Relaxed structures: Co2Mn3O8

One point defect at a time was put into Co2Mn3O8: Mn vacancy (site 1 of 2); Mn-on-Co antisite. The perfect cell has 26 atoms. Its lattice was held, and the atoms relaxed.

Co2Mn3O8 (C2/m), spin-polarized, relaxed in HSE06:
{"group": "C2/m", "cell": {"a": 9.655, "b": 5.69, "c": 4.864, "beta": 99.72}, "sites": [["Co", "4i", 0.207, 0.5, 0.0808], ["Mn", "2a", 0, 0, 0], ["Mn", "4h", 0, 0.2553, 0.5], ["O", "4i", 0.0998, 0, 0.3613], ["O", "4i", 0.1026, 0.5, 0.3878], ["O", "8j", 0.1146, 0.2255, 0.8587]]}

Co2Mn3O8 (C2/m), spin-polarized, relaxed in PBEsol:
{"group": "C2/m", "cell": {"a": 9.241, "b": 5.618, "c": 4.838, "beta": 96.61}, "sites": [["Co", "4i", 0.2095, 0.5, 0.0646], ["Mn", "2a", 0, 0, 0], ["Mn", "4h", 0, 0.2551, 0.5], ["O", "4i", 0.1055, 0, 0.3514], ["O", "4i", 0.106, 0.5, 0.3649], ["O", "8j", 0.1217, 0.2313, 0.8504]]}

Co2Mn3O8 (C2/m), spin-polarized, relaxed in r2SCAN:
{"group": "C2/m", "cell": {"a": 9.484, "b": 5.69, "c": 4.868, "beta": 98.48}, "sites": [["Co", "4i", 0.2071, 0.5, 0.075], ["Mn", "2a", 0, 0, 0], ["Mn", "4h", 0, 0.2551, 0.5], ["O", "4i", 0.1027, 0, 0.3568], ["O", "4i", 0.104, 0.5, 0.3766], ["O", "8j", 0.1183, 0.2275, 0.8558]]}

A neutral Mn vacancy (site 1 of 2) in Co2Mn3O8 (C2/m), 26-atom cell, spin-polarized, relaxed in HSE06:
{"group": "C2/m", "cell": {"a": 12.495, "b": 5.69, "c": 9.655, "beta": 129.88}, "sites": [["Co", "4i", 0.039, 0.5, 0.8327], ["Co", "4i", 0.051, 0, 0.3393], ["Mn", "2d", 0, 0.5, 0.5], ["Mn", "8j", 0.2391, 0.2441, 0.2455], ["O", "4i", 0.1743, 0.5, 0.0799], ["O", "4i", 0.1771, 0, 0.5802], ["O", "4i", 0.1802, 0, 0.0924], ["O", "4i", 0.1805, 0.5, 0.5807], ["O", "8j", 0.0711, 0.2771, 0.6905], ["O", "8j", 0.0873, 0.2466, 0.2333]]}

A neutral Mn vacancy (site 1 of 2) in Co2Mn3O8 (C2/m), 26-atom cell, spin-polarized, relaxed in PBEsol (doubtful):
{"group": "C2/m", "cell": {"a": 12.587, "b": 5.618, "c": 9.241, "beta": 130.22}, "sites": [["Co", "4i", 0.03, 0.5, 0.8208], ["Co", "4i", 0.0317, 0, 0.3121], ["Mn", "2d", 0, 0.5, 0.5], ["Mn", "8j", 0.2383, 0.2475, 0.2489], ["O", "4i", 0.1671, 0.5, 0.0762], ["O", "4i", 0.1744, 0.5, 0.5677], ["O", "4i", 0.1764, 0, 0.5752], ["O", "4i", 0.1807, 0, 0.0865], ["O", "8j", 0.0739, 0.2659, 0.6972], ["O", "8j", 0.088, 0.2409, 0.2373]]}

A neutral Mn vacancy (site 1 of 2) in Co2Mn3O8 (C2/m), 26-atom cell, spin-polarized, relaxed in r2SCAN:
{"group": "C2/m", "cell": {"a": 12.55, "b": 5.69, "c": 9.484, "beta": 129.89}, "sites": [["Co", "4i", 0.036, 0.5, 0.8296], ["Co", "4i", 0.0472, 0, 0.3332], ["Mn", "2d", 0, 0.5, 0.5], ["Mn", "8j", 0.2389, 0.2445, 0.2441], ["O", "4i", 0.1755, 0.5, 0.0775], ["O", "4i", 0.1767, 0, 0.5787], ["O", "4i", 0.179, 0, 0.0866], ["O", "4i", 0.1791, 0.5, 0.5768], ["O", "8j", 0.0724, 0.2749, 0.6931], ["O", "8j", 0.0879, 0.2477, 0.2312]]}

A neutral Mn-on-Co antisite in Co2Mn3O8 (C2/m), 26-atom cell, spin-polarized, relaxed in HSE06:
26
Lattice="0 -5.6899 0 -3.9942 2.8449 -4.8039 5.6604 -2.8449 -4.7805" pbc="T T T"
O 2.33 -5.69 -7.826
O 2.32 -2.845 -7.714
Mn 1.228 -4.237 -7.184
Mn 1.228 -1.453 -7.184
O 0.135 -2.845 -6.67
O 0.15 0 -6.524
O 2.011 -4.386 -5.466
O -2.758 -1.56 -5.472
O 2.011 -1.304 -5.466
O -2.758 1.56 -5.472
Mn 3.711 -5.69 -5.225
Co -1.09 -2.845 -5.165
Mn -3.978 -2.845 -4.793
Mn 0.817 0 -4.793
Co 2.774 -2.845 -4.404
Co -2.067 0 -4.393
O 4.447 -7.265 -4.099
O -0.39 -4.408 -4.107
O 4.447 -4.115 -4.099
O -0.39 -1.281 -4.107
O 1.509 -5.69 -3.067
O 1.531 -2.845 -2.934
Mn 0.446 -4.239 -2.401
Mn 0.446 -1.451 -2.401
O -0.633 -2.845 -1.914
O -0.643 0 -1.727

A neutral Mn-on-Co antisite in Co2Mn3O8 (C2/m), 26-atom cell, spin-polarized, relaxed in PBEsol:
26
Lattice="0 -5.6179 0 -3.9336 2.8089 -4.9129 5.3045 -2.8089 -4.6654" pbc="T T T"
O 2.113 -5.618 -7.862
O 2.092 -2.809 -7.81
Mn 1.031 -4.188 -7.181
Mn 1.031 -1.43 -7.181
O -0.032 -2.809 -6.55
O -0.053 0 -6.508
O -2.706 -1.512 -5.602
O -2.706 1.512 -5.602
O 1.911 -4.322 -5.483
O 1.911 -1.296 -5.483
Co -1.207 -2.809 -5.151
Mn 3.362 -5.618 -5.005
Mn -3.913 -2.809 -4.913
Mn 0.662 0 -4.791
Co -2.043 0 -4.545
Co 2.589 -2.809 -4.419
O -0.545 -4.32 -4.1
O -0.545 -1.298 -4.1
O 4.088 -7.12 -3.977
O 4.088 -4.116 -3.977
O 1.417 -5.618 -3.083
O 1.418 -2.809 -3.027
Mn 0.35 -4.186 -2.4
Mn 0.35 -1.432 -2.4
O -0.728 -2.809 -1.789
O -0.73 0 -1.703

A neutral Mn-on-Co antisite in Co2Mn3O8 (C2/m), 26-atom cell, spin-polarized, relaxed in r2SCAN:
26
Lattice="0 -5.6901 0 -3.9672 2.8451 -4.8619 5.516 -2.8451 -4.75" pbc="T T T"
O 2.251 -5.69 -7.865
O 2.232 -2.845 -7.784
Mn 1.148 -4.24 -7.204
Mn 1.148 -1.451 -7.204
O 0.057 -2.845 -6.645
O 0.061 0 -6.534
O 1.971 -4.379 -5.489
O -2.727 -1.549 -5.538
O 1.971 -1.311 -5.489
O -2.727 1.549 -5.538
Co -1.125 -2.845 -5.178
Mn 3.587 -5.69 -5.148
Mn -3.95 -2.845 -4.853
Mn 0.758 0 -4.809
Co -2.063 0 -4.464
Co 2.689 -2.845 -4.423
O 4.296 -7.252 -4.061
O -0.457 -4.396 -4.12
O 4.296 -4.128 -4.061
O -0.457 -1.294 -4.12
O 1.478 -5.69 -3.086
O 1.494 -2.845 -2.987
Mn 0.409 -4.24 -2.409
Mn 0.409 -1.451 -2.409
O -0.671 -2.845 -1.876
O -0.683 0 -1.719
